Tetragonal TaCoAl2 from first principles

This crystal was derived from TaNiAl2 (I-4m2; itself made from TaAl3 by substitution) by replacing Ni by Co.

The geometry is from PBEsol (Quantum ESPRESSO, 50 Ry cutoff) under symmetry constraints. Values from the machine-learned potential MACE-MPA-0 follow a separate relaxation.

Computing times, on virtual CPUs of a shared server
Method | k-points | One run
PBEsol (Quantum ESPRESSO) | 12×12×12 | 2.4 min on 6 CPUs
MACE-MPA-0 | n/a | under 1 s on 1 CPU
One run is the wall time to compute the 4-atom cell from scratch, at fixed geometry with those k-points, plus any analysis of its bands, orbitals and charges, which differs between methods.

A machine-learned potential finds that this structure, once disturbed, distorts and gains at least 26 meV per atom. The density of states is a broadened average over interpolated bands, and can be 20% or more from the value at the Fermi level itself. The properties listed below are for a state with no moment on Co. The Fermi velocity is from interpolated bands, which at times puts it 10 to 20% too low.

data_TaCoAl2
_symmetry_space_group_name_H-M 'I-4m2'
_symmetry_Int_Tables_number 119
_cell_length_a 3.807
_cell_length_b 3.807
_cell_length_c 7.778
_cell_angle_alpha 90
_cell_angle_beta 90
_cell_angle_gamma 90
loop_
_atom_site_label
_atom_site_fract_x
_atom_site_fract_y
_atom_site_fract_z
Al1 0 0 0.5
Al2 0 0.5 0.25
Co1 0.5 0 0.25
Ta1 0 0 0

Property | PBEsol | MACE-MPA-0
Formation energy (eV/atom) | −0.177 | −0.191
Volume per atom (Å³) | 14.09 | 14.54
Bulk modulus (GPa) | n/a | 166
Density of states at E_F (states/eV per atom) | 0.61 | n/a
Mean Fermi velocity (10⁵ m/s) | 3.2 | n/a

It has no band gap in PBEsol, and the states at the Fermi level are mainly Co d and Ta d.

At 0 K, MACE-MPA-0 finds it unstable, with imaginary vibration in a supercell of 32 atoms (down to 72i cm⁻¹).